Relaxed structures: Al3Y3AgCuZn

In Al3Y3AgCuZn, every Zn atom was replaced by Cd, In or Hg. Each began in the structure of Al3Y3AgCuZn, and the atoms and the lattice relaxed within its symmetry.

Al3Y3AgCuCd (P-6), relaxed in PBEsol (Quantum ESPRESSO):
{"group": "P-6", "cell": {"a": 7.188, "c": 4.092}, "sites": [["Ag", "1d", "1/3", "2/3", 0.5], ["Al", "3k", 0.0024, 0.2289, 0.5], ["Cd", "1f", "2/3", "1/3", 0.5], ["Cu", "1a", 0, 0, 0], ["Y", "3j", 0.0067, 0.6033, 0]]}

Al3Y3AgCuIn (P-6), relaxed in PBEsol (Quantum ESPRESSO):
{"group": "P-6", "cell": {"a": 7.111, "c": 4.214}, "sites": [["Ag", "1d", "1/3", "2/3", 0.5], ["Al", "3k", 0.0083, 0.2336, 0.5], ["Cu", "1a", 0, 0, 0], ["In", "1f", "2/3", "1/3", 0.5], ["Y", "3j", 0.0063, 0.6, 0]]}

Al3Y3AgCuHg (P-6), relaxed in PBEsol (Quantum ESPRESSO):
{"group": "P-6", "cell": {"a": 7.201, "c": 4.067}, "sites": [["Ag", "1d", "1/3", "2/3", 0.5], ["Al", "3k", 0.0047, 0.2301, 0.5], ["Cu", "1a", 0, 0, 0], ["Hg", "1f", "2/3", "1/3", 0.5], ["Y", "3j", 0.0046, 0.6002, 0]]}
